Relaxed structures: Pt3Al

The amount of Pd in Pt3Al was varied, by putting it in place of one Al atom in cells of 64, 32 and 16 atoms. In each cell the atoms and the lattice relaxed.

Pd substituting for Al in Pt3Al (Pm-3m), 6.25% Pd, relaxed in r2SCAN (our DFT code):
{"group": "Fm-3m", "cell": {"a": 15.572}, "sites": [["Al", "4b", 0, 0, 0.5], ["Al", "8c", 0.25, 0.25, 0.25], ["Al", "24d", 0, 0.25, 0.25], ["Al", "24e", 0, 0, 0.2489], ["Pd", "4a", 0, 0, 0], ["Pt", "48h", 0, 0.1266, 0.1266], ["Pt", "48i", 0, 0.1249, 0.3751], ["Pt", "96k", 0.1252, 0.1252, 0.2504]]}

Pd substituting for Al in Pt3Al (Pm-3m), 6.25% Pd, relaxed in PBEsol (our DFT code):
{"group": "Fm-3m", "cell": {"a": 15.508}, "sites": [["Al", "4b", 0, 0, 0.5], ["Al", "8c", 0.25, 0.25, 0.25], ["Al", "24d", 0, 0.25, 0.25], ["Al", "24e", 0, 0, 0.2492], ["Pd", "4a", 0, 0, 0], ["Pt", "48h", 0, 0.1263, 0.1263], ["Pt", "48i", 0, 0.1249, 0.3751], ["Pt", "96k", 0.1252, 0.1252, 0.2503]]}

Pd substituting for Al in Pt3Al (Pm-3m), 12.5% Pd, relaxed in r2SCAN (our DFT code):
{"group": "Pm-3m", "cell": {"a": 7.792}, "sites": [["Al", "1b", 0.5, 0.5, 0.5], ["Al", "3c", 0, 0.5, 0.5], ["Al", "3d", 0, 0, 0.5], ["Pd", "1a", 0, 0, 0], ["Pt", "12i", 0, 0.2531, 0.2531], ["Pt", "12j", 0.2509, 0.2509, 0.5]]}

Pd substituting for Al in Pt3Al (Pm-3m), 12.5% Pd, relaxed in PBEsol (our DFT code):
{"group": "Pm-3m", "cell": {"a": 7.758}, "sites": [["Al", "1b", 0.5, 0.5, 0.5], ["Al", "3c", 0, 0.5, 0.5], ["Al", "3d", 0, 0, 0.5], ["Pd", "1a", 0, 0, 0], ["Pt", "12i", 0, 0.2524, 0.2524], ["Pt", "12j", 0.2508, 0.2508, 0.5]]}

Pd substituting for Al in Pt3Al (Pm-3m), 25% Pd, relaxed in r2SCAN (our DFT code):
{"group": "Im-3m", "cell": {"a": 7.803}, "sites": [["Al", "6b", 0, 0, 0.5], ["Pd", "2a", 0, 0, 0], ["Pt", "24h", 0, 0.252, 0.252]]}

Pd substituting for Al in Pt3Al (Pm-3m), 25% Pd, relaxed in PBEsol (our DFT code):
{"group": "Im-3m", "cell": {"a": 7.768}, "sites": [["Al", "6b", 0, 0, 0.5], ["Pd", "2a", 0, 0, 0], ["Pt", "24h", 0, 0.2516, 0.2516]]}

Pd substituting for Al in Pt3Al (Pm-3m), 25% Pd, relaxed in optB88-vdW (VASP):
{"group": "Im-3m", "cell": {"a": 7.877}, "sites": [["Al", "6b", 0, 0, 0.5], ["Pd", "2a", 0, 0, 0], ["Pt", "24h", 0, 0.2521, 0.2521]]}

Pd substituting for Al in Pt3Al (Pm-3m), 25% Pd, relaxed in r2SCAN+SOC (our DFT code):
{"group": "Im-3m", "cell": {"a": 7.801}, "sites": [["Al", "6b", 0, 0, 0.5], ["Pd", "2a", 0, 0, 0], ["Pt", "24h", 0, 0.2518, 0.2518]]}

Pd substituting for Al in Pt3Al (Pm-3m), 25% Pd, relaxed in HSE06 (our DFT code):
{"group": "Im-3m", "cell": {"a": 7.782}, "sites": [["Al", "6b", 0, 0, 0.5], ["Pd", "2a", 0, 0, 0], ["Pt", "24h", 0, 0.2522, 0.2522]]}
